Hexagonal ScAu4Sn from first principles

ScAu4Sn was derived from YAu4Sn (P6/mmm) by replacing Y by Sc.

How was it computed?
Structure relaxed by r2SCAN in our DFT code. Relaxed separately: the hybrid HSE06 (our DFT code), PBEsol (our DFT code) and the machine-learned potential PET-OMat-S.

Computing times, on virtual CPUs of a shared AMD EPYC server
Method | k-points | One run
r2SCAN (our DFT code) | 9×9×6 | 48 s on 1 CPU
r2SCAN (GPAW) | 9×9×6 | not given
PBEsol (our DFT code) | 9×9×6 | 26 s on 1 CPU
r2SCAN+SOC (our DFT code) | 9×9×6 | 64 s on 2 CPUs
TASK (VASP) | 9×9×6 | not given
HSEsol (our DFT code) | 7×7×5 | 34 s on 4 CPUs
HSE06 (our DFT code) | 7×7×5 | 34 s on 4 CPUs
PET-OMat-S | n/a | under 1 s on 1 CPU
One run is the wall time to compute the 6-atom cell from scratch, at fixed geometry with those k-points, plus any analysis of its bands, orbitals and charges, which differs between methods.

A machine-learned potential finds that this structure, once disturbed, distorts and gains at least 34 meV per atom. HSE06 tends to make a metal's bands too wide and its moments too large, so a GGA is often nearer to measurement. The density of states is a broadened average over interpolated bands, and can be 20% or more from the value at the Fermi level itself. A review of the runs doubts the density of states from HSE06 (our DFT code) and HSEsol (our DFT code), as the k-mesh, or the interpolation on it, may be too coarse.

What does the calculation predict?
Property | r2SCAN | HSE06 | PBEsol | PET-OMat-S
Formation energy (eV/atom) | −0.381 | −0.371 | −0.398 | −0.393
Volume per atom (Å³) | 19.42 | 19.47 | 18.86 | 19.99
Bulk modulus (GPa) | n/a | n/a | 118 | 93
Density of states at E_F (states/eV per atom) | 0.37 | 0.35 | 0.41 | n/a
Shear modulus (GPa) | n/a | n/a | 13 | 7
Debye temperature from elasticity (K) | n/a | n/a | 125 | 94
Highest phonon at Γ (cm⁻¹) | n/a | 235 | 236 | 197

It has no band gap in r2SCAN. It has none in HSEsol or HSE06 either.

What is known of its stability?
At 0 K, PBEsol finds it unstable, with imaginary vibration at the zone centre (down to 25i cm⁻¹).

Where are the atoms?
{"space_group": "P6/mmm (No. 191)", "abc_angstrom": [4.746, 4.746, 5.974], "angles": [90, 90, 120], "sites": [["Sc", "1a", 0, 0, 0], ["Sn", "1b", 0, 0, 0.5], ["Au", "4h", 0.3333, 0.6667, 0.2402]]}